MgCd4S4Te (I-4m2)

The starting structure is that of CdS (F-43m), with 1/5 of the S replaced by Te and 1/5 of the Cd replaced by Mg in one ordered arrangement.

PBE: plane-wave DFT (VASP), gave the structure
HSE06: hybrid DFT (VASP), at the PBE geometry
PET-OMat-S+D3(BJ): machine-learned potential, relaxed for itself
LAK: meta-GGA DFT (VASP), at the PBE geometry

Computing times, on virtual CPUs of a shared server
Method | k-points | One run
PBE (VASP) | 5×5×5 | 2.6 min on 1 CPU
LAK (VASP) | 5×5×5 | 12 min on 1 CPU
HSE06 (VASP) | 3×3×3 | 5.8 min on 4 CPUs
PET-OMat-S+D3(BJ) | n/a | under 1 s on 1 CPU
One run is the wall time to compute the 10-atom cell from scratch, at fixed geometry with those k-points, plus any analysis of its bands, orbitals and charges, which differs between methods.

Spin-orbit coupling is left out of the properties listed below, though the crystal holds Te. The formation energy's elemental references include the S8 molecule.

Property | Method and value
Band gap (eV) | PBE gives 0.62, HSE06 gives 1.48, LAK gives 1.24
Formation energy (eV/atom) | PBE gives −0.729, PET-OMat-S+D3(BJ) gives −0.760
Volume per atom (Å³) | PBE gives 27.24, PET-OMat-S+D3(BJ) gives 26.26
Bulk modulus (GPa) | PBE gives 50, PET-OMat-S+D3(BJ) gives 54
Harmonic-mean electron mass (m_e) | PBE gives 0.119
Shear modulus (GPa) | PBE gives 16, PET-OMat-S+D3(BJ) gives 14

In PBE the gap is indirect; the valence edge is mainly Te p; the conduction edge is mainly Cd s and S s.

At 0 K, PBE finds no imaginary vibration at the zone centre.

The crystal is tetragonal (I-4m2). Its primitive cell in POSCAR format:
MgCd4S4Te
1.0
0 -4.2818 0
-4.2818 0 0
2.1409 -2.1409 -14.8597
Mg S Cd Te
1 4 4 1
Direct
0 0 0
0.6398 0.8602 0.7203
0.8602 0.6398 0.2797
0.4573 0.0427 0.0854
0.0427 0.4573 0.9146
0.5912 0.4088 0.8176
0.1888 0.8112 0.6224
0.8112 0.1888 0.3776
0.4088 0.5912 0.1824
0.25 0.25 0.5

Mg has 4 S at 2.49 Å.